Relaxed structures: TiTaRu2

In TiTaRu2, every Ta atom was replaced by Al or Nb. Each began in the structure of TiTaRu2, and the atoms and the lattice relaxed within its symmetry.

TiTaRu2 (P4/mmm), relaxed in r2SCAN (VASP):
{"group": "P4/mmm", "cell": {"a": 3.105, "c": 6.257}, "sites": [["Ru", "2h", 0.5, 0.5, 0.2575], ["Ta", "1a", 0, 0, 0], ["Ti", "1b", 0, 0, 0.5]]}

TiAlRu2 (P4/mmm), relaxed in r2SCAN (VASP):
{"group": "P4/mmm", "cell": {"a": 3.035, "c": 6.025}, "sites": [["Al", "1a", 0, 0, 0], ["Ru", "2h", 0.5, 0.5, 0.2467], ["Ti", "1b", 0, 0, 0.5]]}

TiNbRu2 (P4/mmm), relaxed in r2SCAN (VASP):
{"group": "P4/mmm", "cell": {"a": 3.09, "c": 6.313}, "sites": [["Nb", "1a", 0, 0, 0], ["Ru", "2h", 0.5, 0.5, 0.2622], ["Ti", "1b", 0, 0, 0.5]]}

TiNbRu2 (P4/mmm), relaxed in PBEsol (VASP):
{"group": "P4/mmm", "cell": {"a": 3.065, "c": 6.274}, "sites": [["Nb", "1a", 0, 0, 0], ["Ru", "2h", 0.5, 0.5, 0.263], ["Ti", "1b", 0, 0, 0.5]]}
